Relaxed structures: Ta3SeI7

In Ta3SeI7 at 2 GPa, every Ta atom was replaced by V or Nb. Each began in the structure of Ta3SeI7, and the atoms and the lattice relaxed at 2 GPa within its symmetry.

V3SeI7 (P63mc), at 2 GPa, relaxed in PBE+D3(BJ):
{"group": "P6_3mc", "cell": {"a": 7.259, "c": 12.647}, "sites": [["I", "2b", "1/3", "2/3", 0.6406], ["I", "6c", 0.0059, 0.503, 0.367], ["I", "6c", 0.1686, 0.3371, 0.1126], ["Se", "2a", 0, 0, 0.3869], ["V", "6c", 0.1319, 0.2639, 0.7501]]}

Nb3SeI7 (P63mc), at 2 GPa, relaxed in PBE+D3(BJ):
{"group": "P6_3mc", "cell": {"a": 7.461, "c": 12.985}, "sites": [["I", "2b", "1/3", "2/3", 0.6386], ["I", "6c", 0.0086, 0.5043, 0.3694], ["I", "6c", 0.171, 0.3419, 0.1086], ["Nb", "6c", 0.1323, 0.2646, 0.7501], ["Se", "2a", 0, 0, 0.3938]]}
